Relaxed structures: Ta8Au

In Ta8Au, every Au atom was replaced by Cu, Ag or Hg. Each began in the structure of Ta8Au, and the atoms and the lattice relaxed within its symmetry.

Ta8Au (I4/mmm), relaxed in optPBE-vdW (VASP):
{"group": "I4/mmm", "cell": {"a": 9.752, "c": 3.458}, "sites": [["Au", "2a", 0, 0, 0], ["Ta", "8h", 0.1692, 0.1692, 0.5], ["Ta", "8i", 0, 0.3323, 0]]}

Ta8Au (I4/mmm), relaxed in r2SCAN+D3(BJ)-ATM+SOC (our DFT code):
{"group": "I4/mmm", "cell": {"a": 9.632, "c": 3.442}, "sites": [["Au", "2a", 0, 0, 0], ["Ta", "8h", 0.1683, 0.1683, 0.5], ["Ta", "8i", 0, 0.3323, 0]]}

Ta8Au (I4/mmm), relaxed in HSE06 (our DFT code):
{"group": "I4/mmm", "cell": {"a": 9.665, "c": 3.457}, "sites": [["Au", "2a", 0, 0, 0], ["Ta", "8h", 0.1689, 0.1689, 0.5], ["Ta", "8i", 0, 0.3326, 0]]}

Ta8Au (I4/mmm), relaxed in HSE03 (our DFT code):
{"group": "I4/mmm", "cell": {"a": 9.67, "c": 3.456}, "sites": [["Au", "2a", 0, 0, 0], ["Ta", "8h", 0.1688, 0.1688, 0.5], ["Ta", "8i", 0, 0.3325, 0]]}

Ta8Cu (I4/mmm), relaxed in PBEsol (our DFT code):
{"group": "I4/mmm", "cell": {"a": 9.515, "c": 3.391}, "sites": [["Cu", "2a", 0, 0, 0], ["Ta", "8h", 0.1637, 0.1637, 0.5], ["Ta", "8i", 0, 0.33, 0]]}

Ta8Cu (I4/mmm), relaxed in optPBE-vdW (VASP):
{"group": "I4/mmm", "cell": {"a": 9.645, "c": 3.441}, "sites": [["Cu", "2a", 0, 0, 0], ["Ta", "8h", 0.1644, 0.1644, 0.5], ["Ta", "8i", 0, 0.3302, 0]]}

Ta8Cu (I4/mmm), relaxed in r2SCAN+D3(BJ)-ATM+SOC (our DFT code):
{"group": "I4/mmm", "cell": {"a": 9.533, "c": 3.419}, "sites": [["Cu", "2a", 0, 0, 0], ["Ta", "8h", 0.1638, 0.1638, 0.5], ["Ta", "8i", 0, 0.3307, 0]]}

Ta8Cu (I4/mmm), relaxed in HSE06 (our DFT code):
{"group": "I4/mmm", "cell": {"a": 9.569, "c": 3.443}, "sites": [["Cu", "2a", 0, 0, 0], ["Ta", "8h", 0.1647, 0.1647, 0.5], ["Ta", "8i", 0, 0.3311, 0]]}

Ta8Cu (I4/mmm), relaxed in HSE03 (our DFT code):
{"group": "I4/mmm", "cell": {"a": 9.577, "c": 3.44}, "sites": [["Cu", "2a", 0, 0, 0], ["Ta", "8h", 0.1646, 0.1646, 0.5], ["Ta", "8i", 0, 0.3309, 0]]}

Ta8Ag (I4/mmm), relaxed in optPBE-vdW (VASP):
{"group": "I4/mmm", "cell": {"a": 9.784, "c": 3.445}, "sites": [["Ag", "2a", 0, 0, 0], ["Ta", "8h", 0.1697, 0.1697, 0.5], ["Ta", "8i", 0, 0.3323, 0]]}

Ta8Ag (I4/mmm), relaxed in r2SCAN+D3(BJ)-ATM+SOC (our DFT code):
{"group": "I4/mmm", "cell": {"a": 9.665, "c": 3.43}, "sites": [["Ag", "2a", 0, 0, 0], ["Ta", "8h", 0.1691, 0.1691, 0.5], ["Ta", "8i", 0, 0.3326, 0]]}

Ta8Ag (I4/mmm), relaxed in HSE03 (our DFT code):
{"group": "I4/mmm", "cell": {"a": 9.702, "c": 3.449}, "sites": [["Ag", "2a", 0, 0, 0], ["Ta", "8h", 0.1696, 0.1696, 0.5], ["Ta", "8i", 0, 0.3328, 0]]}

Ta8Hg (I4/mmm), relaxed in optPBE-vdW (VASP):
{"group": "I4/mmm", "cell": {"a": 9.835, "c": 3.467}, "sites": [["Hg", "2a", 0, 0, 0], ["Ta", "8h", 0.1709, 0.1709, 0.5], ["Ta", "8i", 0, 0.3335, 0]]}

Ta8Hg (I4/mmm), relaxed in r2SCAN+D3(BJ)-ATM+SOC (our DFT code):
{"group": "I4/mmm", "cell": {"a": 9.703, "c": 3.449}, "sites": [["Hg", "2a", 0, 0, 0], ["Ta", "8h", 0.1698, 0.1698, 0.5], ["Ta", "8i", 0, 0.3333, 0]]}

Ta8Hg (I4/mmm), relaxed in HSE06 (our DFT code):
{"group": "I4/mmm", "cell": {"a": 9.741, "c": 3.467}, "sites": [["Hg", "2a", 0, 0, 0], ["Ta", "8h", 0.1705, 0.1705, 0.5], ["Ta", "8i", 0, 0.334, 0]]}

Ta8Hg (I4/mmm), relaxed in HSE03 (our DFT code):
{"group": "I4/mmm", "cell": {"a": 9.748, "c": 3.464}, "sites": [["Hg", "2a", 0, 0, 0], ["Ta", "8h", 0.1705, 0.1705, 0.5], ["Ta", "8i", 0, 0.3338, 0]]}
